Relaxed structures: Zr2TiRh3

In Zr2TiRh3, every Ti atom was replaced by Sc, V or Hf. Each began in the structure of Zr2TiRh3, and the atoms and the lattice relaxed within its symmetry.

Zr2ScRh3 (Immm), relaxed in PBEsol (VASP):
{"group": "Immm", "cell": {"a": 3.222, "b": 4.36, "c": 14.673}, "sites": [["Rh", "2d", 0, 0.5, 0], ["Rh", "4i", 0, 0, 0.1456], ["Sc", "2b", 0, 0.5, 0.5], ["Zr", "4i", 0, 0, 0.3279]]}

Zr2VRh3 (Immm), relaxed in PBEsol (VASP):
{"group": "Immm", "cell": {"a": 3.138, "b": 4.313, "c": 14.429}, "sites": [["Rh", "2d", 0, 0.5, 0], ["Rh", "4i", 0, 0, 0.1347], ["V", "2b", 0, 0.5, 0.5], ["Zr", "4i", 0, 0, 0.326]]}

Zr2ScRh3 (Immm), held on the lattice of Zr2TiRh3, relaxed in r2SCAN (VASP):
{"group": "Immm", "cell": {"a": 3.184, "b": 4.346, "c": 14.756}, "sites": [["Rh", "2d", 0, 0.5, 0], ["Rh", "4i", 0, 0, 0.1459], ["Sc", "2b", 0, 0.5, 0.5], ["Zr", "4i", 0, 0, 0.3276]]}

Zr2ScRh3 (Immm), held on the lattice of Zr2TiRh3, relaxed in PBEsol (VASP):
{"group": "Immm", "cell": {"a": 3.162, "b": 4.314, "c": 14.614}, "sites": [["Rh", "2d", 0, 0.5, 0], ["Rh", "4i", 0, 0, 0.1457], ["Sc", "2b", 0, 0.5, 0.5], ["Zr", "4i", 0, 0, 0.3278]]}
